Relaxed structures: La3Cu

The crystal structure of La3Cu was changed from Cmcm to Pnma or Imm2. The composition was held, and the atoms and the lattice relaxed within each structure's symmetry.

La3Cu (Cmcm), relaxed in PBEsol (VASP):
{"group": "Cmcm", "cell": {"a": 3.728, "b": 12.123, "c": 10.088}, "sites": [["Cu", "4c", 0, 0.2303, 0.25], ["La", "4c", 0, 0.0733, 0.75], ["La", "8f", 0, 0.3645, 0.5507]]}

La3Cu (Pnma), relaxed in PBEsol (VASP):
{"group": "Pnma", "cell": {"a": 7.029, "b": 10.281, "c": 6.466}, "sites": [["Cu", "4c", 0.1087, 0.75, 0.4132], ["La", "4c", 0.0241, 0.25, 0.1442], ["La", "8d", 0.1906, 0.0557, 0.6597]]}

La3Cu (Imm2), relaxed in PBEsol (VASP):
{"group": "Imm2", "cell": {"a": 3.593, "b": 10.897, "c": 5.76}, "sites": [["Cu", "2b", 0, 0.5, 0.0834], ["La", "2a", 0, 0, 0.0054], ["La", "4d", 0, 0.2041, 0.4314]]}
